Computed properties of Sr2GaAl (R3m)

This crystal was modelled from Ba2GaAl (R3m) by replacing Ba by Sr.

We optimised the atoms and lattice with plane-wave rVV10 in our DFT code, keeping the symmetry. We then ran the hybrid HISS (our DFT code) on the result. For comparison we relaxed it with the hybrid HSE06+D3(BJ) (our DFT code) and r2SCAN+D3(BJ) (our DFT code).

Computing times, on virtual CPUs of a shared AMD EPYC server
Method | k-points | One run
rVV10 (our DFT code) | 9×9×9 | 52 s on 1 CPU
r2SCAN-L (VASP) | 9×9×9 | not given
r2SCAN+D3(BJ) (our DFT code) | 9×9×9 | 39 s on 1 CPU
HISS (our DFT code) | 7×7×7 | 61 s on 4 CPUs
HSE06+D3(BJ) (our DFT code) | 7×7×7 | 46 s on 4 CPUs
One run is the wall time to compute the 4-atom cell from scratch, at fixed geometry with those k-points, plus any analysis of its bands, orbitals and charges, which differs between methods.

HSE06+D3(BJ) (our DFT code): In tests on layered crystals, this functional made a layer's own lattice about 1% too small, and put the layers about 3% too close. HSE06+D3(BJ) tends to make a metal's bands too wide and its moments too large, so a GGA is often nearer to measurement. HISS tends to make a metal's bands too wide and its moments too large, so a GGA is often nearer to measurement. HISS is a doubly range-separated hybrid on PBE, with exact exchange only at middle range. The density of states is a broadened average over interpolated bands, and can be 20% or more from the value at the Fermi level itself. The geometry comes from the rVV10 functional, which tends to make lattice constants too large, by up to about 3%.

The crystal is trigonal (R3m). Its primitive cell in JSON:
{"lattice_angstrom": [[-2.2064, -3.8216, 0.0], [4.4128, 0.0, 0.0], [-2.2064, 1.2739, 8.3106]], "species": ["Al", "Ga", "Sr", "Sr"], "fractional": [[0.7558, 0.5115, 0.2673], [0.4205, 0.841, 0.2614], [0.9958, 0.9916, 0.9874], [0.1809, 0.3619, 0.5428]]}

Property | rVV10 | HSE06+D3(BJ) | r2SCAN+D3(BJ) | HISS
Formation energy (eV/atom) | −0.291 | −0.318 | −0.368 | n/a
Volume per atom (Å³) | 35.04 | 33.62 | 34.78 | n/a
Bulk modulus (GPa) | n/a | 29 | 27 | n/a
Density of states at E_F (states/eV per atom) | 0.57 | 0.35 | 0.41 | 0.38
Shear modulus (GPa) | n/a | 18 | 16 | n/a
Debye temperature from elasticity (K) | n/a | 236 | 228 | n/a
Highest phonon at Γ (cm⁻¹) | 301 | 329 | 316 | n/a

It has no band gap in rVV10. It has none in HISS or HSE06+D3(BJ) either.

At 0 K, rVV10 finds no imaginary vibration at the zone centre.